C24H15F6O8BiS8 (P-1)

C24H15F6O8BiS8 was derived from C24H15F6O8PS8 (P-1) by replacing P by Bi.

Method
VASP relaxed the cell in HSE06+D3, with PBE PAW potentials (H, C, O, F, S, Bi_d), a 520 eV cutoff, Gaussian smearing of 0.02 eV, 25% exact exchange screened at 0.2 1/Å, and energies, forces and stresses corrected to twice the k-points along each axis by r2SCAN's change. A copy was also relaxed with r2SCAN+D3(BJ) (our DFT code).

Computing times, on virtual CPUs of a shared AMD EPYC server
Method | k-points | One run
HSE06+D3 (VASP) | 2×2×2 | not given
r2SCAN+D3(BJ) (our DFT code) | 3×3×2 | 1.7 min on 2 CPUs
r2SCAN+rVV10 (our DFT code) | 3×3×2 | 48 s on 2 CPUs
revM06 (VASP) | 2×2×1 | not given
One run is the wall time to compute the 62-atom cell from scratch, at fixed geometry with those k-points, plus any analysis of its bands, orbitals and charges, which differs between methods. Semilocal runs correct the energies, forces and stresses of HSE06+D3 (VASP) for a coarse k-mesh, and a single run's time leaves them out.

An atom moved by 0.9 Å as the cell relaxed, so its bonds may not be those that it was built with. The last HSE06+D3 run on this cell left a force of 0.13 eV/Å, so it isn't at rest in the electronic state that this run found. Spin-orbit coupling is left out of the properties listed below, though the crystal holds Bi. The formation energy's elemental references include diamond-cubic C and the S8 molecule. HSE06+D3 (VASP): In tests on layered crystals, this functional mostly had a layer's own lattice within 1%, but put the layers 2 to 3% too far apart. The HSE06+D3 k-mesh is coarse, which can put its gap about 0.05 eV off.

Structure
The crystal is triclinic (P-1). Its primitive cell in POSCAR format:
C24H15F6O8BiS8
1.0
7.432 0.138 0.1525
2.1269 10.1828 -0.1505
1.1625 4.3062 9.4616
H C O F Bi S
15 24 8 6 1 8
Direct
0.5241 0.8111 0.9768
0.4759 0.1889 0.0232
0.7431 0.7194 0.0542
0.2569 0.2806 0.9458
0.5552 0.8369 0.1999
0.4448 0.1631 0.8001
0.3706 0.7464 0.2143
0.6294 0.2536 0.7857
0.9017 0.7559 0.8608
0.0983 0.2441 0.1392
0.7891 0.6457 0.4617
0.2109 0.3543 0.5383
0 0.5 0
0.9499 0.3413 0.7597
0.0501 0.6587 0.2403
0.8173 0.8408 0.6505
0.1827 0.1592 0.3495
0.6005 0.4817 0.1868
0.3995 0.5183 0.8132
0.6283 0.4966 0.3065
0.3717 0.5034 0.6935
0.7299 0.0796 0.444
0.2701 0.9204 0.556
0.6899 0.2304 0.3644
0.3101 0.7696 0.6356
0.7868 0.8104 0.5361
0.2132 0.1896 0.4639
0.8586 0.5576 0.6758
0.1414 0.4424 0.3242
0.8981 0.5869 0.7925
0.1019 0.4131 0.2075
0.5944 0.7246 0.0656
0.4056 0.2754 0.9344
0.5194 0.7417 0.199
0.4806 0.2583 0.801
0.8747 0.7301 0.776
0.1253 0.2699 0.224
0.8082 0.6694 0.5497
0.1918 0.3306 0.4503
0.9548 0.4783 0.9059
0.0452 0.5217 0.0941
0.8682 0.4259 0.6854
0.1318 0.5741 0.3146
0.5566 0.5926 0.0671
0.4434 0.4074 0.9329
0.6053 0.621 0.3189
0.3947 0.379 0.6811
0.7596 0.1103 0.0963
0.2404 0.8897 0.9037
0.8111 0.9738 0.8645
0.1889 0.0262 0.1355
0.064 0.2106 0.8257
0.936 0.7894 0.1743
0 0 0
0.6343 0.3113 0.1944
0.3657 0.6887 0.8056
0.6972 0.3411 0.445
0.3028 0.6589 0.555
0.7784 0.0206 0.6159
0.2216 0.9794 0.3841
0.7329 0.9531 0.3823
0.2671 0.0469 0.6177

Properties
Property | Method and value
Band gap (eV) | HSE06+D3 gives 0.88, r2SCAN+D3(BJ) gives 0.43
Formation energy (eV/atom) | r2SCAN+D3(BJ) gives −0.461
Volume per atom (Å³) | HSE06+D3 gives 11.57, r2SCAN+D3(BJ) gives 11.27

In HSE06+D3 the gap is nearly direct; the valence edge is mainly C p and O p; the conduction edge is mainly S p and C p. revM06 typically makes a semiconductor's gap 1.3 eV too wide. The hybrid revM06 in the program VASP disagrees on the band gap, giving 2.08 eV. LMBJ in the program VASP has no result, as it failed a test of convergence.

Stability
At 0 K, rVV10 in our DFT code finds it unstable, with imaginary vibration at the zone centre (down to 1031i cm⁻¹).